Monoclinic Gd2AlGe6 from first principles

The starting structure is Materials Project mp-1190055.

Method
VASP relaxed the atoms and the lattice in PBE+U, with PBE PAW potentials (Al, Ge_d, Gd), a 520 eV cutoff, Gaussian smearing of 0.1 eV, U = 6 eV on Gd f and 5×5×3 k-points along the computed cell's own vectors. The spins are collinear and spin–orbit coupling is left out, so no moment has an orbital part. An atom's moment is the part within a sphere round it, so the atoms' moments needn't add up to the cell's. In a test, a search of spin orders like the one below ended with antiparallel spins for three in four known antiferromagnets, and with parallel ones for seven in eight ferromagnets.

Computing times, on virtual CPUs of a shared Intel Xeon server
Method | k-points | Work | Runs | Total CPU time
PBE+U (VASP) | 5×5×3 | 1 cell of 18 atoms, relaxed | 7 | 26 h
A total includes any relaxation, mostly from another method's geometry, and further runs for band edges, spin states, other properties or references, whose cells and meshes can differ.

The PBE+U formation energy is against the pure elements, each relaxed by the same method, and has no fitted corrections. In a test on known compounds, such values lay typically 0.05 eV per atom from measured enthalpies, and over 0.18 in one case of ten. It doesn't show whether the crystal is stable against other compounds.

Structure
The crystal is monoclinic (C2/m). Its 18-atom cell in extended XYZ format, in Å:
18
Lattice="4.2061 -4.3227 -0.016 4.2061 4.3227 -0.016 -2.1777 0 10.3612" pbc="T T T"
Al -0.085 0 8.28
Al 6.32 0 2.049
Ge 6.202 0 4.556
Ge 0.033 0 5.774
Ge 4.05 0 6.086
Ge 2.184 0 4.243
Ge 4.117 -1.855 9.118
Ge 4.117 1.855 9.118
Ge 2.117 1.855 1.211
Ge 2.117 -1.855 1.211
Ge 5.897 0 9.114
Ge 0.338 0 1.216
Ge 2.345 0 9.121
Ge 3.889 0 1.209
Gd 2.016 2.184 6.836
Gd 2.016 -2.184 6.836
Gd 4.218 -2.184 3.493
Gd 4.218 2.184 3.493

Spin moments in μB, in the same order of atoms:
PBE+U: 0.00 0.00 0.00 0.00 0.00 0.00 0.00 0.00 0.00 0.00 0.00 0.00 0.00 0.00 6.92 −6.92 −6.92 6.92

Results
Net spin moment of the 18-atom cell: PBE+U gives 0.00 μB
Formation energy: PBE+U gives −0.399 eV/atom
Volume: PBE+U gives 20.92 Å³ per atom

In PBE+U the state given has antiparallel spins that cancel, and no gap or one of under 0.1 eV. Its spins started with sizes of 7 μB on Gd. The crystal was first relaxed from a start with parallel spins, and two other patterns of signs were then tried at that geometry. The lower lay 1 meV per atom of Gd below the first state, so it was relaxed in its turn and is the one given. The first had parallel spins, with a net moment of 28.61 μB for this cell. So small a difference leaves the true order open. The relaxation kept the symmetry of the atoms and their starting spins. Any distortions of under 0.02 Å were then averaged out.